Relaxed structures: In2GaAsP2

The amount of Sn in In2GaAsP2 was varied, by putting it in place of one In atom (next to 1 As and 3 P) in cells of 36 and 12 atoms. In each cell the atoms and the lattice relaxed.

Sn substituting for In (next to 1 As and 3 P) in In2GaAsP2 (Cc), 8.33% Sn, relaxed in r2SCAN:
36
Lattice="8.7568 2.8815 -0.02 -0.0164 2.8705 8.7577 0.0315 -11.6208 0.046" pbc="T T T"
Ga 8.714 -8.72 0.049
In 2.885 -8.754 0.114
In 5.833 -5.842 0.112
P 4.48 1.357 1.339
As 1.403 -1.417 1.364
As 7.207 -1.438 1.387
P 7.477 -7.261 1.481
P 1.47 -7.249 1.647
P 4.28 -4.449 1.582
In 5.909 2.847 2.842
Ga 0.041 -8.7 2.9
Ga 2.89 -5.802 2.939
In 2.994 -0.021 2.903
In 5.78 -2.949 3.003
In 8.74 -0.025 2.973
As 4.338 -7.241 4.312
P 7.408 -4.476 4.283
P 1.654 -4.319 4.343
As 1.354 1.473 4.315
P 4.373 -1.448 4.539
P 7.183 1.341 4.473
Sn 0.106 -5.845 5.814
Ga 2.942 -2.887 5.794
Ga 5.769 0.011 5.835
In 5.926 -5.855 5.87
In 8.685 2.829 5.903
In 2.905 2.863 5.899
P 1.559 -1.563 7.194
As 7.203 -1.446 7.229
As 4.28 -4.352 7.256
P 4.524 1.436 7.289
P 7.271 4.329 7.444
P 1.364 -7.406 7.459
In 2.992 -0.076 8.7
Ga 5.829 2.886 8.692
In 0.088 -2.941 8.769

Sn substituting for In (next to 1 As and 3 P) in In2GaAsP2 (Cc), 8.33% Sn, relaxed in PBEsol:
36
Lattice="8.7234 2.8668 -0.0093 -0.0089 2.8657 8.7232 0.0367 -11.5776 0.0381" pbc="T T T"
Ga 8.683 -8.689 0.049
In 2.88 -8.721 0.112
In 5.815 -5.826 0.119
P 4.464 1.354 1.339
As 1.401 -1.412 1.359
As 7.182 -1.436 1.384
P 7.455 -7.235 1.478
P 1.472 -7.221 1.633
P 4.268 -4.432 1.58
In 5.892 2.833 2.835
Ga 0.049 -8.665 2.879
Ga 2.881 -5.785 2.929
In 2.988 -0.022 2.893
In 5.761 -2.938 2.996
In 8.705 -0.032 2.974
As 4.336 -7.215 4.294
P 7.388 -4.456 4.266
P 1.644 -4.308 4.334
As 1.355 1.469 4.299
P 4.358 -1.443 4.52
P 7.162 1.34 4.461
Sn 0.108 -5.824 5.789
In 5.918 -5.832 5.847
Ga 2.931 -2.876 5.773
Ga 5.748 0.012 5.811
In 8.656 2.817 5.891
In 2.901 2.852 5.882
As 4.277 -4.331 7.227
P 1.561 -1.546 7.167
As 7.186 -1.433 7.205
P 4.513 1.433 7.266
P 1.376 -7.367 7.419
P 7.252 4.317 7.419
In 0.104 -2.925 8.731
In 2.993 -0.073 8.669
Ga 5.813 2.881 8.659

Sn substituting for In (next to 1 As and 3 P) in In2GaAsP2 (Cc), 25% Sn, relaxed in r2SCAN:
12
Lattice="-2.9642 -5.8491 -2.8961 2.9088 -5.8567 2.9668 -5.8606 2.8806 2.915" pbc="T T T"
P -4.224 -4.321 -1.476
Ga -2.93 -2.888 -0.048
In -2.993 -8.807 0.115
As -7.442 -4.397 1.411
As -1.604 -4.362 1.436
P -4.362 -1.599 1.353
P -4.534 -7.444 1.652
P 1.426 -7.274 1.687
Sn -2.837 -0.079 2.841
In -5.826 -2.991 2.947
In -3.046 -5.898 3.046
Ga 2.862 -5.817 2.968

Sn substituting for In (next to 1 As and 3 P) in In2GaAsP2 (Cc), 25% Sn, relaxed in PBEsol:
12
Lattice="-2.9284 -5.815 -2.9 2.923 -5.8334 2.9423 -5.8595 2.8987 2.9199" pbc="T T T"
P -4.208 -4.307 -1.475
Ga -2.911 -2.869 -0.051
In -2.956 -8.751 0.106
P -4.324 -1.559 1.345
As -7.402 -4.328 1.407
As -1.574 -4.334 1.415
P -4.491 -7.38 1.628
P 1.45 -7.253 1.649
Ga 2.859 -5.8 2.938
In -5.785 -2.933 2.94
Sn -2.841 -0.05 2.853
In -3.008 -5.846 3.029
